Relaxed structures: MgTaNbO6

Biaxial strain was applied to MgTaNbO6 in the (001) plane. Positive strain is tensile. The atoms and the rest of the lattice relaxed, so that the only stress is the imposed one.

MgTaNbO6 (P42nm), relaxed in PBEsol (VASP):
{"group": "P4_2nm", "cell": {"a": 4.726, "c": 9.165}, "sites": [["Mg", "2a", 0, 0, 0], ["Nb", "2a", 0, 0, 0.3321], ["O", "4c", 0.1898, 0.8102, 0.4999], ["O", "4c", 0.2022, 0.7978, 0.1757], ["O", "4c", 0.2026, 0.7974, 0.8245], ["Ta", "2a", 0, 0, 0.6676]]}

MgTaNbO6 (P42nm), +0.75% biaxial strain in the (001) plane, relaxed in PBEsol (VASP):
{"group": "P4_2nm", "cell": {"a": 4.761, "c": 9.124}, "sites": [["Mg", "2a", 0, 0, 0], ["Nb", "2a", 0, 0, 0.3315], ["O", "4c", 0.1889, 0.8111, 0.4998], ["O", "4c", 0.2027, 0.7973, 0.1761], ["O", "4c", 0.203, 0.797, 0.8243], ["Ta", "2a", 0, 0, 0.6683]]}

MgTaNbO6 (P42nm), +1.5% biaxial strain in the (001) plane, relaxed in PBEsol (VASP):
{"group": "P4_2nm", "cell": {"a": 4.797, "c": 9.085}, "sites": [["Mg", "2a", 0, 0, 0], ["Nb", "2a", 0, 0, 0.3309], ["O", "4c", 0.1879, 0.8121, 0.4997], ["O", "4c", 0.2032, 0.7968, 0.1764], ["O", "4c", 0.2033, 0.7967, 0.824], ["Ta", "2a", 0, 0, 0.6689]]}

MgTaNbO6 (P42nm), +2.25% biaxial strain in the (001) plane, relaxed in PBEsol (VASP):
{"group": "P4_2nm", "cell": {"a": 4.832, "c": 9.049}, "sites": [["Mg", "2a", 0, 0, 0], ["Nb", "2a", 0, 0, 0.3303], ["O", "4c", 0.1869, 0.8131, 0.4997], ["O", "4c", 0.2035, 0.7965, 0.8237], ["O", "4c", 0.2035, 0.7965, 0.1768], ["Ta", "2a", 0, 0, 0.6694]]}

MgTaNbO6 (P42nm), +2.25% biaxial strain in the (001) plane, other dimensions held, relaxed in PBEsol (VASP):
{"group": "P4_2nm", "cell": {"a": 4.832, "c": 9.165}, "sites": [["Mg", "2a", 0, 0, 0.9999], ["Nb", "2a", 0, 0, 0.3307], ["O", "4c", 0.186, 0.814, 0.4998], ["O", "4c", 0.2034, 0.7966, 0.8224], ["O", "4c", 0.2034, 0.7966, 0.178], ["Ta", "2a", 0, 0, 0.6689]]}
